Orthorhombic Sn3Ge3Se3Te2S from first principles

Sn3Ge3Se3Te2S was derived from SnGeSeTe (Amm2; itself made from GeTe by substitution) by replacing 33.3% of the Te by S in an ordered pattern.

Structure relaxed by PBEsol in the program VASP. Relaxed separately: the machine-learned potential PET-OMAD-S.

Computing times, on virtual CPUs of a shared server
Method | k-points | One run
PBEsol (VASP) | 4×4×4 | 3.6 min on 2 CPUs
r2SCAN (VASP) | 4×4×4 | 8.5 min on 1 CPU
PET-OMAD-S | n/a | under 1 s on 1 CPU
One run is the wall time to compute the 12-atom cell from scratch, at fixed geometry with those k-points, plus any analysis of its bands, orbitals and charges, which differs between methods.

A machine-learned potential finds that this structure, once disturbed, distorts and gains at least 27 meV per atom. The formation energy's elemental references include the S8 molecule.

{"space_group": "Amm2 (No. 38)", "abc_angstrom": [5.859, 5.875, 17.694], "angles": [90, 90, 90], "sites": [["Ge", "2a", 0, 0, 0.0036], ["Ge", "2a", 0, 0, 0.6725], ["Ge", "2b", 0.5, 0, 0.1745], ["Se", "2b", 0.5, 0, 0.3222], ["Se", "2a", 0, 0, 0.8204], ["Se", "2a", 0, 0, 0.5024], ["Sn", "2a", 0, 0, 0.3429], ["Sn", "2b", 0.5, 0, 0.5166], ["Sn", "2b", 0.5, 0, 0.8236], ["S", "2b", 0.5, 0, 0.6655], ["Te", "2b", 0.5, 0, 0.9958], ["Te", "2a", 0, 0, 0.1602]]}

Formation energy (eV/atom): PBEsol gives −0.249, PET-OMAD-S gives −0.256
Volume per atom (Å³): PBEsol gives 25.38, PET-OMAD-S gives 25.40

It has no band gap in PBEsol.

At 0 K, PET-OMAD-S finds it unstable, with imaginary vibration at the zone centre (down to 132i cm⁻¹).